Relaxed structures: FeNi3

In FeNi3, every Ni atom was replaced by Co or Pd. Each began in the structure of FeNi3, and the atoms and the lattice relaxed within its symmetry.

FePd3 (Pm-3m), held on the lattice of FeNi3, spin-polarized, relaxed in PBEsol (VASP):
{"group": "Pm-3m", "cell": {"a": 3.487}, "sites": [["Fe", "1a", 0, 0, 0], ["Pd", "3c", 0, 0.5, 0.5]]}
